Relaxed structures: Tl2Au4S3

One point defect at a time was put into Tl2Au4S3: S-on-Au antisite (site 1 of 2); S interstitial. The perfect cell has 36 atoms. Its lattice was held, and the atoms relaxed.

Tl2Au4S3 (Pmmn), relaxed in HSE06:
{"group": "Pmmn", "origin": 2, "cell": {"a": 7.615, "b": 12.556, "c": 4.849}, "sites": [["Au", "4c", 0, 0, 0], ["Au", "4e", 0.25, 0.0962, 0.4576], ["S", "2a", 0.25, 0.25, 0.1937], ["S", "4e", 0.25, 0.5497, 0.7529], ["Tl", "4f", 0.0228, 0.75, 0.2351]]}

Tl2Au4S3 (Pmmn), relaxed in r2SCAN+D3(BJ):
{"group": "Pmmn", "origin": 2, "cell": {"a": 7.518, "b": 11.93, "c": 4.746}, "sites": [["Au", "4c", 0, 0, 0], ["Au", "4e", 0.25, 0.0884, 0.4443], ["S", "2a", 0.25, 0.25, 0.1726], ["S", "4e", 0.25, 0.5637, 0.7528], ["Tl", "4f", 0.0285, 0.75, 0.2694]]}

A neutral S-on-Au antisite (site 1 of 2) in Tl2Au4S3 (Pmmn), 36-atom cell, spin-polarized, relaxed in HSE06:
36
Lattice="-7.6153 0 -4.8493 7.6153 0 -4.8493 0 -12.5563 0" pbc="T T T"
S 0.039 -8.826 -8.522
S -0.105 -3.746 -8.434
Au 0.005 -10.629 -7.053
Au -0.112 -1.923 -6.978
S -3.981 -2.702 -6.153
S 3.856 -10.038 -6.113
S -3.734 -10.078 -6.011
Tl 1.747 -6.402 -5.99
S 3.742 -2.482 -6.038
Tl -1.625 -5.78 -5.855
S -0.034 -12.53 -5.724
S -2.153 -2.779 -5.195
Au 1.961 -9.439 -4.881
Au 5.759 -9.436 -4.896
Au -5.656 -9.459 -4.841
Au -1.841 -9.405 -4.83
Au -5.817 -3.179 -4.79
Au 1.871 -3.182 -4.808
Au 5.641 -3.106 -4.832
S 3.893 -6.426 -4.01
S -3.791 -6.221 -3.918
Tl 5.557 -12.461 -3.791
S 0.078 -8.795 -3.653
Tl 2.079 -0.01 -3.729
Tl -2.118 -12.54 -3.601
Tl -5.586 -0.016 -3.621
S 0.092 -3.884 -3.516
Au 3.707 -4.499 -2.766
Au -3.748 -8.183 -2.674
Au 3.899 -8.289 -2.638
Au -3.879 -4.325 -2.596
Au 0.072 -10.632 -2.224
Au 0.035 -1.989 -2.208
Tl 1.777 -6.427 -1.215
Tl -1.655 -6.207 -1.244
S 0.046 -0.027 -0.962

A neutral S-on-Au antisite (site 1 of 2) in Tl2Au4S3 (Pmmn), 36-atom cell, spin-polarized, relaxed in PBEsol:
36
Lattice="-7.4603 0 -4.7297 7.4603 0 -4.7297 0 -11.8725 0" pbc="T T T"
S 0.017 -8.213 -8.256
S -0.046 -3.693 -8.207
Tl 1.989 -0.036 -8.115
Au -0.004 -9.987 -6.755
Au -0.121 -1.969 -6.648
Tl 1.69 -5.905 -6.075
S 3.751 -9.612 -5.962
S -3.807 -2.34 -5.976
S 3.774 -2.195 -5.965
S -3.701 -9.653 -5.894
Tl -1.647 -5.769 -5.945
S -0.032 -0.009 -5.426
Au 1.892 -8.899 -4.754
Au 1.93 -2.969 -4.76
S -2.06 -2.857 -4.803
Au -5.575 -8.938 -4.713
Au -1.841 -8.885 -4.723
Au 5.616 -8.918 -4.744
Au -5.653 -2.979 -4.701
Au 5.6 -2.954 -4.736
S 3.788 -6.019 -4.017
S -3.792 -5.899 -4.001
S 0.035 -8.165 -3.548
S 0.188 -3.762 -3.464
Tl 2.061 -11.861 -3.428
Tl 5.4 -11.848 -3.434
Tl -2.118 -0.054 -3.385
Au 3.704 -4.087 -2.764
Au -3.655 -3.947 -2.763
Au 3.768 -7.897 -2.674
Au -3.713 -7.814 -2.705
Au 0.021 -9.948 -2.061
Au 0.058 -1.943 -2.058
Tl 1.63 -5.939 -1.464
Tl -1.654 -5.902 -1.37
S -0.016 -0.007 -0.791

A neutral S-on-Au antisite (site 1 of 2) in Tl2Au4S3 (Pmmn), 36-atom cell, spin-polarized, relaxed in r2SCAN:
36
Lattice="-7.5769 0 -4.8031 7.5769 0 -4.8031 0 -12.183 0" pbc="T T T"
S 0.007 -8.484 -8.414
S -0.069 -3.715 -8.349
Tl 2.049 -0.016 -8.274
Au -0.002 -10.271 -6.911
Au -0.096 -1.943 -6.818
S 3.804 -9.808 -6.055
Tl 1.706 -6.132 -6.064
S -3.915 -2.509 -6.103
S -3.754 -9.849 -5.962
Tl -1.669 -5.827 -5.976
S 3.778 -2.314 -6.015
S 0.006 -12.167 -5.569
S -2.109 -2.779 -5.084
Au -5.66 -9.168 -4.783
Au 5.702 -9.16 -4.837
Au -1.865 -9.119 -4.79
Au 1.921 -9.139 -4.828
Au -5.752 -3.072 -4.755
Au 1.907 -3.063 -4.798
Au 5.653 -3.014 -4.795
S 3.865 -6.218 -4.05
S -3.81 -6.035 -3.982
Tl 5.524 -12.12 -3.597
S 0.039 -8.445 -3.61
Tl 2.109 -12.155 -3.529
S 0.183 -3.848 -3.466
Tl -2.116 -0.034 -3.477
Au 3.72 -4.287 -2.794
Au 3.843 -8.084 -2.674
Au -3.765 -7.98 -2.707
Au -3.812 -4.126 -2.67
Au 0.038 -10.255 -2.136
Au 0.064 -1.973 -2.125
Tl 1.699 -6.166 -1.369
Tl -1.658 -6.043 -1.356
S 0.03 -0.018 -0.863

A neutral S-on-Au antisite (site 1 of 2) in Tl2Au4S3 (Pmmn), 36-atom cell, spin-polarized, relaxed in r2SCAN+D3(BJ):
36
Lattice="-7.5176 0 -4.7455 7.5176 0 -4.7455 0 -11.9305 0" pbc="T T T"
S 0.013 -8.236 -8.307
S -0.063 -3.729 -8.251
Tl 2.023 -0.02 -8.18
Au -0.009 -10.036 -6.822
Au -0.128 -1.974 -6.704
S 3.775 -9.674 -5.973
Tl 1.688 -5.967 -6.041
S -3.87 -2.348 -6.012
S 3.782 -2.166 -5.955
S -3.727 -9.728 -5.886
Tl -1.632 -5.759 -5.911
S -0.022 -0.003 -5.483
S -2.122 -2.767 -4.919
Au 5.661 -8.965 -4.772
Au 1.906 -8.944 -4.769
Au 1.929 -2.994 -4.77
Au -5.615 -8.983 -4.723
Au -1.853 -8.925 -4.737
Au -5.71 -3.001 -4.704
Au 5.626 -2.955 -4.746
S 3.841 -6.073 -3.995
S -3.788 -5.903 -3.954
S 0.037 -8.189 -3.573
Tl 2.093 -11.909 -3.471
Tl 5.438 -11.886 -3.502
S 0.224 -3.862 -3.459
Tl -2.146 -0.012 -3.404
Au 3.714 -4.136 -2.752
Au -3.73 -7.84 -2.674
Au -3.714 -3.966 -2.685
Au 3.812 -7.948 -2.636
Au 0.028 -10.007 -2.111
Au 0.058 -1.983 -2.123
Tl 1.651 -6.011 -1.414
Tl -1.63 -5.926 -1.347
S -0.008 -0.032 -0.856

A neutral S interstitial in Tl2Au4S3 (Pmmn), 36-atom cell, relaxed in HSE06:
37
Lattice="-7.6153 0 -4.8493 7.6153 0 -4.8493 0 -12.5563 0" pbc="T T T"
S 0.014 -3.464 -8.77
S 0.014 -8.841 -8.479
S 0.014 -5.459 -8.326
Au 0.014 -10.654 -7.029
Au 0.014 -1.922 -7.03
S -3.648 -2.46 -6.159
S 3.676 -2.46 -6.159
S -3.796 -10.096 -6.032
S 3.824 -10.096 -6.032
Tl -1.693 -6.44 -5.853
Tl 1.721 -6.44 -5.853
Tl -5.886 -6.331 -5.948
S 0.014 -0.014 -5.726
Au -5.588 -2.993 -5.019
Au 5.615 -2.993 -5.019
Au -1.836 -3.166 -4.882
Au 1.864 -3.166 -4.882
Au -5.697 -9.452 -4.835
Au -1.897 -9.5 -4.808
Au 1.924 -9.5 -4.808
Au 5.725 -9.452 -4.835
S -3.857 -6.311 -3.87
S 3.885 -6.311 -3.87
Tl -5.51 -12.491 -3.679
Tl 5.537 -12.491 -3.679
Tl -2.085 -0.006 -3.668
Tl 2.112 -0.006 -3.668
S 0.014 -8.877 -3.614
S 0.014 -3.822 -3.639
Au -3.839 -8.246 -2.597
Au 3.866 -8.246 -2.597
Au -3.899 -4.358 -2.647
Au 3.927 -4.358 -2.647
Au 0.014 -1.952 -2.258
Au 0.014 -10.682 -2.168
Tl -1.702 -6.331 -1.099
S 0.014 -0.063 -0.908

A neutral S interstitial in Tl2Au4S3 (Pmmn), 36-atom cell, relaxed in PBEsol:
37
Lattice="-7.4603 0 -4.7297 7.4603 0 -4.7297 0 -11.8725 0" pbc="T T T"
S 0.013 -3.399 -8.522
S 0.013 -8.272 -8.256
S 0.013 -5.453 -8.278
Tl -2.043 -11.835 -8.134
Tl 2.07 -11.835 -8.134
Au 0.013 -10.011 -6.726
Au 0.013 -1.945 -6.725
S -3.553 -2.173 -5.983
S 3.58 -2.173 -5.983
S -3.705 -9.659 -5.918
S 3.732 -9.659 -5.918
Tl -1.647 -6.048 -5.834
Tl 1.674 -6.048 -5.834
S 0.013 -0.039 -5.418
Au -5.468 -2.818 -4.87
Au 5.495 -2.818 -4.87
Au -5.573 -8.939 -4.731
Au -1.86 -8.95 -4.681
Au 1.887 -8.95 -4.681
Au 5.6 -8.939 -4.731
Au -1.808 -3.03 -4.712
Au 1.835 -3.03 -4.712
S -3.835 -5.929 -3.924
S 3.862 -5.929 -3.924
S 0.013 -8.22 -3.494
S 0.013 -3.794 -3.49
Tl -2.082 -11.866 -3.4
Tl 2.109 -11.866 -3.4
Au -3.782 -7.856 -2.654
Au 3.809 -7.856 -2.654
Au -3.834 -3.994 -2.687
Au 3.861 -3.994 -2.687
Au 0.013 -1.926 -2.119
Au 0.013 -9.993 -2.021
Tl -1.662 -5.972 -1.34
Tl 1.689 -5.972 -1.34
S 0.013 -0.05 -0.77

A neutral S interstitial in Tl2Au4S3 (Pmmn), 36-atom cell, relaxed in r2SCAN:
37
Lattice="-7.5769 0 -4.8031 7.5769 0 -4.8031 0 -12.183 0" pbc="T T T"
S 0.014 -3.417 -8.669
S 0.014 -8.54 -8.382
S 0.014 -5.44 -8.357
Au 0.014 -10.315 -6.878
Au 0.014 -1.933 -6.88
S -3.615 -2.307 -6.084
S 3.642 -2.307 -6.084
S -3.771 -9.853 -5.993
S 3.798 -9.853 -5.993
Tl -1.673 -6.232 -5.881
Tl 1.701 -6.232 -5.881
S 0.014 -0.034 -5.552
Au -5.555 -2.889 -4.955
Au 5.582 -2.889 -4.955
Au -5.666 -9.173 -4.794
Au -1.889 -9.201 -4.756
Au 1.916 -9.201 -4.756
Au 5.693 -9.173 -4.794
Au -1.829 -3.101 -4.807
Au 1.857 -3.101 -4.807
S -3.88 -6.101 -3.938
S 3.907 -6.101 -3.938
S 0.014 -8.518 -3.562
S 0.014 -3.811 -3.566
Tl -5.471 -12.129 -3.516
Tl 5.498 -12.129 -3.516
Tl -2.103 -0.003 -3.501
Tl 2.13 -0.003 -3.501
Au -3.839 -8.031 -2.651
Au 3.866 -8.031 -2.651
Au -3.899 -4.158 -2.694
Au 3.926 -4.158 -2.694
Au 0.014 -1.937 -2.181
Au 0.014 -10.301 -2.084
Tl -1.687 -6.138 -1.287
Tl 1.714 -6.138 -1.287
S 0.014 -0.052 -0.819

A neutral S interstitial in Tl2Au4S3 (Pmmn), 36-atom cell, relaxed in r2SCAN+D3(BJ):
37
Lattice="-7.5176 0 -4.7455 7.5176 0 -4.7455 0 -11.9305 0" pbc="T T T"
S 0.014 -3.372 -8.576
S 0.014 -8.331 -8.286
S 0.014 -5.397 -8.296
Au 0.014 -10.085 -6.768
Au 0.014 -1.918 -6.776
S -3.566 -2.176 -5.999
S 3.593 -2.176 -5.999
S -3.73 -9.722 -5.922
S 3.758 -9.722 -5.922
Tl -1.65 -6.086 -5.829
Tl 1.677 -6.086 -5.829
S 0.014 -0.038 -5.427
Au -5.502 -2.809 -4.9
Au 5.529 -2.809 -4.9
Au -5.617 -8.993 -4.746
Au -1.873 -9.001 -4.691
Au 1.9 -9.001 -4.691
Au 5.644 -8.993 -4.746
Au -1.815 -3.053 -4.733
Au 1.842 -3.053 -4.733
S -3.866 -5.966 -3.91
S 3.893 -5.966 -3.91
S 0.014 -8.251 -3.517
S 0.014 -3.834 -3.516
Tl -5.422 -11.882 -3.44
Tl 5.449 -11.882 -3.44
Tl -2.123 -0.005 -3.417
Tl 2.15 -0.005 -3.417
Au -3.88 -4.025 -2.668
Au 3.907 -4.025 -2.668
Au -3.818 -7.897 -2.63
Au 3.845 -7.897 -2.63
Au 0.014 -1.939 -2.166
Au 0.014 -10.047 -2.063
Tl -1.666 -6.009 -1.333
Tl 1.693 -6.009 -1.333
S 0.014 -0.053 -0.813
